KBiZr2O6 (R3)

KBiZr2O6 was derived from KBiTi2O6 (R3) by replacing Ti by Zr.

We optimised the atoms and lattice with plane-wave HSE06 in VASP, keeping the symmetry. For comparison we relaxed it with r2SCAN (VASP) and the machine-learned potential MACE-MPA-0.

Computing times, on virtual CPUs of a shared AMD EPYC server
Method | k-points | One run
HSE06 (VASP) | 2×2×2 | 8.9 min on 2 CPUs
r2SCAN (VASP) | 5×5×5 | 5.1 min on 1 CPU
DSH (VASP) | 3×3×3 | 8.3 min on 8 CPUs
HSE06+BSE (VASP) | 5×5×5 | 18 min on 16 CPUs
MACE-MPA-0 | n/a | under 1 s on 1 CPU
One run is the wall time to compute the 10-atom cell from scratch, at fixed geometry with those k-points, plus any analysis of its bands, orbitals and charges, which differs between methods. One run of DSH (VASP) leaves out the run for its permittivity. Semilocal runs correct the energies, forces and stresses of HSE06 (VASP) for a coarse k-mesh, and a single run's time leaves them out. The time of a method with +BSE in its name includes its semilocal bands and screening, but not the run whose gap it borrows.

Spin-orbit coupling is left out of the properties listed below, though the crystal holds Bi. Optical values are for the mean permittivity over polarisations, from direct transitions, broadened by 0.1 eV or more, and lack excitons, local fields and phonons. They have a k-mesh of their own (8×8×8), which can leave them a few per cent off. For HSE06 they come from its own bands, often on a coarser mesh. The onset of absorption is not the band gap. In tests on known crystals, it was typically 23% too low in PBEsol and 8% too low in r2SCAN, but 9% too high with the hybrid HSE06. In tests on transparent crystals, the index at 589 nm was typically 11% too high in PBEsol and 6% too high in r2SCAN, and 3 or 4% off with the hybrid HSE06. The HSE06 k-mesh is coarse, which can put its gap about 0.1 eV off.

The crystal is trigonal (R3). Its primitive cell in extended XYZ format, in Å:
10
Lattice="2.9156 1.6833 4.8759 -2.9156 1.6833 4.8759 0 -3.3667 4.8759" pbc="T T T"
O 0.208 -1.56 9.427
O -1.456 0.6 9.427
O 1.247 0.961 9.427
O -1.272 2.188 7.158
O 2.53 0.007 7.158
O -1.259 -2.195 7.158
K 0 0 0.001
Zr 0 0 11.018
Zr 0 0 3.512
Bi 0 0 7.87

Band gap (eV): HSE06 gives 4.92, r2SCAN gives 3.86
Formation energy (eV/atom): HSE06 gives −2.730, r2SCAN gives −2.882, MACE-MPA-0 gives −2.723
Volume per atom (Å³): HSE06 gives 14.36, r2SCAN gives 14.37, MACE-MPA-0 gives 14.88
Onset of strong absorption (10 per μm), in eV: HSE06 gives 5.24, r2SCAN gives 4.32
Reflectance at 589 nm (%): HSE06 gives 12.3, r2SCAN gives 15.1
Refractive index at 589 nm: HSE06 gives 2.08, r2SCAN gives 2.27

In HSE06 the gap is indirect; the conduction edge is mainly Zr d and Bi p. Excitons were added by the Bethe-Salpeter equation (HSE06+BSE, in VASP), on r2SCAN bands moved rigidly to the gap of HSE06. In tests, such excitons' binding energies lay 10 to 90% above those of published calculations. The ions are held still. In a polar crystal their screening weakens the real binding, at times severalfold if it is well under 1 eV. The equation's k-mesh and limited bands can put its refractive index 5% off, or 10% near the absorption edge. HSE06's gap is often 1 to 3 eV too narrow in a wide-gap crystal, and about 1 eV in a thin film, which puts the excitons too low by as much, and an index up to 15% too high. In HSE06+BSE, the lowest direct exciton's binding energy is 0.49 eV and the mean refractive index at 589 nm is 2.26. The binding energy counts from the smallest direct gap, and that exciton is dark or weak.

A sample of this composition has been made, with a cell that fits Pm-3m (Lelievre et al., 2023).

At 0 K, MACE-MPA-0 finds no imaginary vibration in a supercell of 80 atoms.